Relaxed structures: ScSe

One point defect at a time was put into ScSe: Se vacancy; O interstitial; B interstitial. The perfect cell has 36 atoms. Its lattice was held, and the atoms relaxed.

ScSe (P63/mmc), relaxed in PBEsol (VASP):
{"group": "P6_3/mmc", "cell": {"a": 3.732, "c": 6.613}, "sites": [["Sc", "2a", 0, 0, 0], ["Se", "2d", "1/3", "2/3", 0.75]]}

A neutral Se vacancy in ScSe (P63/mmc), 36-atom cell, relaxed in PBEsol (VASP):
{"group": "R3m", "cell": {"a": 11.196, "c": 19.839}, "sites": [["Sc", "9b", 0.1094, 0.5547, 0.2219], ["Sc", "9b", 0.1095, 0.219, 0.0559], ["Sc", "9b", 0.1095, 0.5548, 0.0553], ["Sc", "9b", 0.1096, 0.2192, 0.889], ["Sc", "9b", 0.1106, 0.5553, 0.3885], ["Sc", "9b", 0.1106, 0.5553, 0.8895], ["Se", "3a", 0, 0, 0.3059], ["Se", "3a", 0, 0, 0.6384], ["Se", "9b", 0.2209, 0.1104, 0.8054], ["Se", "9b", 0.2217, 0.4435, 0.1385], ["Se", "9b", 0.2218, 0.4437, 0.8062], ["Se", "18c", 0.0012, 0.3316, 0.9722]]}

A neutral O interstitial in ScSe (P63/mmc), 36-atom cell, relaxed in PBEsol (VASP):
{"group": "R3m", "cell": {"a": 11.196, "c": 19.839}, "sites": [["O", "3a", 0, 0, 0.0707], ["Sc", "9b", 0.1017, 0.2034, 0.0567], ["Sc", "9b", 0.1059, 0.5529, 0.5549], ["Sc", "9b", 0.1089, 0.5544, 0.3902], ["Sc", "9b", 0.1106, 0.2212, 0.5557], ["Sc", "9b", 0.1108, 0.2216, 0.3903], ["Sc", "9b", 0.111, 0.222, 0.2253], ["Se", "3a", 0, 0, 0.3081], ["Se", "3a", 0, 0, 0.6396], ["Se", "3a", 0, 0, 0.9476], ["Se", "9b", 0.2186, 0.4372, 0.8119], ["Se", "9b", 0.2197, 0.4394, 0.1386], ["Se", "9b", 0.2213, 0.4426, 0.4716], ["Se", "18c", 0.0019, 0.3351, 0.6409]]}

A neutral B interstitial in ScSe (P63/mmc), 36-atom cell, relaxed in PBEsol (VASP):
{"group": "R3m", "cell": {"a": 11.196, "c": 19.839}, "sites": [["B", "3a", 0, 0, 0.1376], ["Sc", "9b", 0.1014, 0.2028, 0.2202], ["Sc", "9b", 0.103, 0.2061, 0.0561], ["Sc", "9b", 0.1056, 0.5528, 0.0574], ["Sc", "9b", 0.1071, 0.5536, 0.2203], ["Sc", "9b", 0.1076, 0.5538, 0.5547], ["Sc", "9b", 0.1083, 0.2166, 0.7182], ["Se", "3a", 0, 0, 0.3141], ["Se", "3a", 0, 0, 0.6331], ["Se", "3a", 0, 0, 0.9648], ["Se", "9b", 0.2134, 0.4269, 0.8027], ["Se", "9b", 0.2184, 0.1092, 0.8048], ["Se", "9b", 0.2187, 0.4374, 0.1389], ["Se", "18c", 0.0027, 0.3357, 0.9713]]}
